Relaxed structures: MnPd2Sn

Films of MnPd2Sn with (110) faces were cut to different thicknesses. Each has the bulk's composition, and bare surfaces. The in-plane lattice was held at the bulk's, and all atoms relaxed.

MnPd2Sn (Fm-3m), spin-polarized, relaxed in r2SCAN+rVV10:
{"group": "Fm-3m", "cell": {"a": 6.362}, "sites": [["Mn", "4a", 0, 0, 0], ["Pd", "8c", 0.25, 0.25, 0.25], ["Sn", "4b", 0, 0, 0.5]]}

The (110) surface of MnPd2Sn (Fm-3m), 4.5 Å film, spin-polarized, relaxed in r2SCAN:
8
Lattice="4.5185 0 0 0 6.3901 0 0 0 15.2349" pbc="T T F"
Sn 2.259 0 6.381
Mn 2.259 3.195 6.495
Pd 0 1.593 6.637
Pd 0 4.797 6.637
Pd 2.259 1.602 8.598
Pd 2.259 4.788 8.598
Mn 0 0 8.74
Sn 0 3.195 8.853

The (110) surface of MnPd2Sn (Fm-3m), 4.5 Å film, spin-polarized, relaxed in PBEsol:
8
Lattice="4.4697 0 0 0 6.3211 0 0 0 15.2349" pbc="T T F"
Sn 2.235 0 6.354
Mn 2.235 3.161 6.546
Pd 0 1.612 6.636
Pd 0 4.709 6.636
Pd 2.235 1.549 8.599
Pd 2.235 4.772 8.599
Mn 0 0 8.689
Sn 0 3.161 8.881

The (110) surface of MnPd2Sn (Fm-3m), 4.5 Å film, spin-polarized, relaxed in r2SCAN+rVV10:
8
Lattice="4.4983 0 0 0 6.3615 0 0 0 15.2349" pbc="T T F"
Sn 2.249 0 6.372
Mn 2.249 3.181 6.481
Pd 0 1.583 6.644
Pd 0 4.778 6.644
Pd 2.249 1.597 8.591
Pd 2.249 4.764 8.591
Mn 0 0 8.754
Sn 0 3.181 8.862

The (110) surface of MnPd2Sn (Fm-3m), 6.7 Å film, spin-polarized, relaxed in r2SCAN:
12
Lattice="4.5185 0 0 0 6.3901 0 0 0 17.4697" pbc="T T F"
Sn 2.259 0 6.339
Mn 2.259 3.195 6.498
Pd 0 1.568 6.615
Pd 0 4.822 6.615
Mn 0 0 8.735
Pd 2.259 1.534 8.735
Sn 0 3.195 8.735
Pd 2.259 4.856 8.735
Pd 0 1.568 10.854
Pd 0 4.822 10.854
Mn 2.259 3.195 10.972
Sn 2.259 0 11.13

The (110) surface of MnPd2Sn (Fm-3m), 6.7 Å film, spin-polarized, relaxed in PBEsol:
12
Lattice="4.4697 0 0 0 6.3211 0 0 0 17.4697" pbc="T T F"
Sn 2.235 0 6.364
Mn 2.235 3.161 6.532
Pd 0 1.563 6.623
Pd 0 4.758 6.623
Mn 0 0 8.735
Pd 2.235 1.518 8.735
Sn 0 3.161 8.735
Pd 2.235 4.803 8.735
Pd 0 1.563 10.847
Pd 0 4.758 10.847
Mn 2.235 3.161 10.937
Sn 2.235 0 11.106

The (110) surface of MnPd2Sn (Fm-3m), 6.7 Å film, spin-polarized, relaxed in r2SCAN+rVV10:
12
Lattice="4.4983 0 0 0 6.3615 0 0 0 17.4697" pbc="T T F"
Sn 2.249 0 6.343
Mn 2.249 3.181 6.496
Pd 0 1.562 6.619
Pd 0 4.799 6.619
Mn 0 0 8.735
Pd 2.249 1.529 8.735
Sn 0 3.181 8.735
Pd 2.249 4.833 8.735
Pd 0 1.562 10.851
Pd 0 4.799 10.851
Mn 2.249 3.181 10.974
Sn 2.249 0 11.126

The (110) surface of MnPd2Sn (Fm-3m), 8.9 Å film, spin-polarized, relaxed in r2SCAN:
16
Lattice="4.5185 0 0 0 6.3901 0 0 0 19.7046" pbc="T T F"
Sn 2.259 0 6.305
Mn 2.259 3.195 6.497
Pd 0 1.526 6.613
Pd 0 4.864 6.613
Pd 2.259 1.544 8.703
Sn 0 3.195 8.702
Pd 2.259 4.846 8.703
Mn 0 0 8.783
Mn 2.259 3.195 10.922
Sn 2.259 0 11.003
Pd 0 1.651 11.001
Pd 0 4.74 11.001
Pd 2.259 1.669 13.092
Pd 2.259 4.721 13.092
Mn 0 0 13.207
Sn 0 3.195 13.399

The (110) surface of MnPd2Sn (Fm-3m), 8.9 Å film, spin-polarized, relaxed in PBEsol:
16
Lattice="4.4697 0 0 0 6.3211 0 0 0 19.7046" pbc="T T F"
Sn 2.235 0 6.328
Mn 2.235 3.161 6.53
Pd 0 1.533 6.64
Pd 0 4.788 6.64
Pd 2.235 1.533 8.701
Sn 0 3.161 8.744
Pd 2.235 4.788 8.701
Mn 0 0 8.787
Mn 2.235 3.161 10.918
Sn 2.235 0 10.961
Pd 0 1.628 11.003
Pd 0 4.693 11.003
Pd 2.235 1.627 13.065
Pd 2.235 4.694 13.065
Mn 0 0 13.175
Sn 0 3.161 13.377

The (110) surface of MnPd2Sn (Fm-3m), 8.9 Å film, spin-polarized, relaxed in r2SCAN+rVV10:
16
Lattice="4.4983 0 0 0 6.3615 0 0 0 19.7046" pbc="T T F"
Sn 2.249 0 6.31
Mn 2.249 3.181 6.494
Pd 0 1.523 6.624
Pd 0 4.838 6.624
Pd 2.249 1.54 8.704
Sn 0 3.181 8.712
Pd 2.249 4.822 8.704
Mn 0 0 8.789
Mn 2.249 3.181 10.916
Sn 2.249 0 10.993
Pd 0 1.641 11
Pd 0 4.72 11
Pd 2.249 1.657 13.081
Pd 2.249 4.704 13.081
Mn 0 0 13.211
Sn 0 3.181 13.394
